Relaxed structures: HgZn5S5Te

In HgZn5S5Te, every Hg atom was replaced by Be, Mg or Cd. Each began in the structure of HgZn5S5Te, and the atoms and the lattice relaxed within its symmetry.

HgZn5S5Te (P3m1), relaxed in optB88-vdW (CP2K):
{"group": "P3m1", "cell": {"a": 3.957, "c": 20.044}, "sites": [["Hg", "1a", 0, 0, 0.0237], ["S", "1a", 0, 0, 0.1502], ["S", "1a", 0, 0, 0.6162], ["S", "1b", "1/3", "2/3", 0.3041], ["S", "1c", "2/3", "1/3", 0.4594], ["S", "1c", "2/3", "1/3", 0.7712], ["Te", "1b", "1/3", "2/3", 0.9409], ["Zn", "1a", 0, 0, 0.4975], ["Zn", "1b", "1/3", "2/3", 0.1862], ["Zn", "1b", "1/3", "2/3", 0.8063], ["Zn", "1c", "2/3", "1/3", 0.3406], ["Zn", "1c", "2/3", "1/3", 0.6537]]}
